Relaxed structures: Na2CuF4

In Na2CuF4, a fraction x of the Cu atoms was replaced by Pd. Every composition used one cell of 14 atoms with 2 of these sites, and the atoms and the lattice relaxed.

Na2CuF4 (P21/c), spin-polarized, relaxed in r2SCAN (our DFT code):
{"group": "P2_1/c", "cell": {"a": 3.27, "b": 9.198, "c": 5.592, "beta": 92.45}, "sites": [["Cu", "2a", 0, 0, 0], ["F", "4e", 0.0104, 0.6918, 0.6252], ["F", "4e", 0.4241, 0.0503, 0.2355], ["Na", "4e", 0.4846, 0.1825, 0.5828]]}

Na2CuF4 (P21/c), spin-polarized, relaxed in vdW-DF-C09 (SIESTA):
{"group": "P2_1/c", "cell": {"a": 3.301, "b": 9.145, "c": 5.657, "beta": 92.17}, "sites": [["Cu", "2a", 0, 0, 0], ["F", "4e", 0.0133, 0.6949, 0.6251], ["F", "4e", 0.4311, 0.0513, 0.2339], ["Na", "4e", 0.4816, 0.1833, 0.5874]]}

Na4CuPdF8 (P-1), spin-polarized, relaxed in vdW-DF-C09 (SIESTA):
{"group": "P-1", "cell": {"a": 3.307, "b": 5.801, "c": 9.259, "alpha": 87.15, "beta": 87.1, "gamma": 87.49}, "sites": [["Cu", "1g", 0, 0.5, 0.5], ["F", "2i", 0.0385, 0.3892, 0.308], ["F", "2i", 0.0571, 0.8968, 0.2065], ["F", "2i", 0.3086, 0.7136, 0.9499], ["F", "2i", 0.4227, 0.2643, 0.5513], ["Na", "2i", 0.4436, 0.3961, 0.8166], ["Na", "2i", 0.459, 0.896, 0.6788], ["Pd", "1a", 0, 0, 0]]}

Na2PdF4 (P21/c), relaxed in r2SCAN (our DFT code):
{"group": "P2_1/c", "cell": {"a": 3.358, "b": 9.152, "c": 6.736, "beta": 112.77}, "sites": [["F", "4e", 0.0793, 0.5016, 0.8058], ["F", "4e", 0.253, 0.6998, 0.5475], ["Na", "4e", 0.341, 0.1575, 0.5848], ["Pd", "2a", 0, 0, 0]]}

Na2PdF4 (P21/c), relaxed in PBEsol (our DFT code):
{"group": "P2_1/c", "cell": {"a": 3.4, "b": 9.195, "c": 6.71, "beta": 111.85}, "sites": [["F", "4e", 0.0873, 0.5011, 0.8063], ["F", "4e", 0.2394, 0.6988, 0.5433], ["Na", "4e", 0.3447, 0.1581, 0.5888], ["Pd", "2a", 0, 0, 0]]}

Na2PdF4 (P21/c), relaxed in vdW-DF-C09 (SIESTA):
{"group": "P2_1/c", "cell": {"a": 3.37, "b": 9.135, "c": 6.749, "beta": 111.53}, "sites": [["F", "4e", 0.0851, 0.002, 0.3061], ["F", "4e", 0.2518, 0.7004, 0.5483], ["Na", "4e", 0.3427, 0.1593, 0.5912], ["Pd", "2a", 0, 0, 0]]}
